Relaxed structures: SrZrO3

Films of SrZrO3 with (001) faces were cut to different thicknesses. Each has the bulk's composition, and bare surfaces. The in-plane lattice was held at the bulk's, and all atoms relaxed.

The (001) surface of SrZrO3 (Pnma), 5.8 Å film, relaxed in r2SCAN (VASP):
20
Lattice="5.8441 0 0 0 8.2183 0 0 0 18.3491" pbc="T T F"
O 1.133 4.165 6.799
O 1.133 8.162 6.799
Sr 5.728 2.055 7.203
O 3.143 2.055 7.411
Sr 5.774 6.164 7.622
Zr 2.717 0.059 7.909
Zr 2.717 4.05 7.909
O 3.127 6.164 7.932
O 4.796 0.157 8.671
O 4.796 3.952 8.671
O 1.874 0.157 9.678
O 1.874 3.952 9.678
Zr 5.639 0.059 10.44
Zr 5.639 4.05 10.44
O 0.205 6.164 10.417
Sr 2.852 6.164 10.727
O 0.22 2.055 10.939
Sr 2.806 2.055 11.146
O 4.055 4.165 11.55
O 4.055 8.162 11.55

The (001) surface of SrZrO3 (Pnma), 8.6 Å film, relaxed in r2SCAN (VASP):
30
Lattice="5.8441 0 0 0 8.2183 0 0 0 21.2321" pbc="T T F"
O 1.028 4.144 6.795
O 1.028 8.183 6.795
O 3.2 2.055 7.289
Sr 5.708 2.055 7.567
Zr 2.699 0.069 7.745
Zr 2.699 4.04 7.745
Sr 5.696 6.164 7.69
O 3.053 6.164 7.781
O 4.632 0.108 8.905
O 4.632 4.001 8.905
O 1.771 0.313 9.488
O 1.771 3.796 9.488
O 0.246 6.164 10.258
Sr 2.814 6.164 10.479
Zr 0 0 10.616
Zr 0 4.109 10.616
Sr 3.03 2.055 10.753
O 5.598 2.055 10.974
O 4.073 4.423 11.744
O 4.073 7.905 11.744
O 1.212 4.217 12.327
O 1.212 8.11 12.327
Sr 0.148 2.055 13.542
O 2.791 2.055 13.451
Zr 3.145 4.179 13.487
Zr 3.145 8.149 13.487
Sr 0.136 6.164 13.666
O 2.644 6.164 13.943
O 4.816 0.035 14.437
O 4.816 4.074 14.437

The (001) surface of SrZrO3 (Pnma), 11.5 Å film, relaxed in r2SCAN (VASP):
40
Lattice="5.8441 0 0 0 8.2183 0 0 0 24.1152" pbc="T T F"
O 1.041 4.157 6.79
O 1.041 8.171 6.79
O 3.175 2.055 7.303
Sr 5.717 2.055 7.463
Sr 5.704 6.164 7.657
Zr 2.709 0.049 7.756
Zr 2.709 4.06 7.756
O 3.121 6.164 7.752
O 4.664 0.176 8.884
O 4.664 3.933 8.884
O 1.83 0.249 9.509
O 1.83 3.86 9.509
O 0.214 6.164 10.181
Zr 5.816 4.122 10.567
Sr 2.779 6.164 10.643
Zr 5.816 8.205 10.567
Sr 3.126 2.055 10.66
O 5.773 2.055 10.957
O 4.2 4.409 11.825
O 4.2 7.919 11.825
O 1.278 4.409 12.29
O 1.278 7.919 12.29
O 2.851 2.055 13.158
Sr 0.204 2.055 13.455
Zr 2.894 4.122 13.548
Sr 5.701 6.164 13.472
Zr 2.894 8.205 13.548
O 3.136 6.164 13.934
O 4.752 0.249 14.606
O 4.752 3.86 14.606
O 1.742 0.176 15.231
O 1.742 3.933 15.231
Zr 5.631 0.049 16.359
Zr 5.631 4.06 16.359
O 0.199 6.164 16.363
Sr 2.782 6.164 16.458
Sr 2.795 2.055 16.653
O 0.253 2.055 16.812
O 3.963 4.157 17.325
O 3.963 8.171 17.325
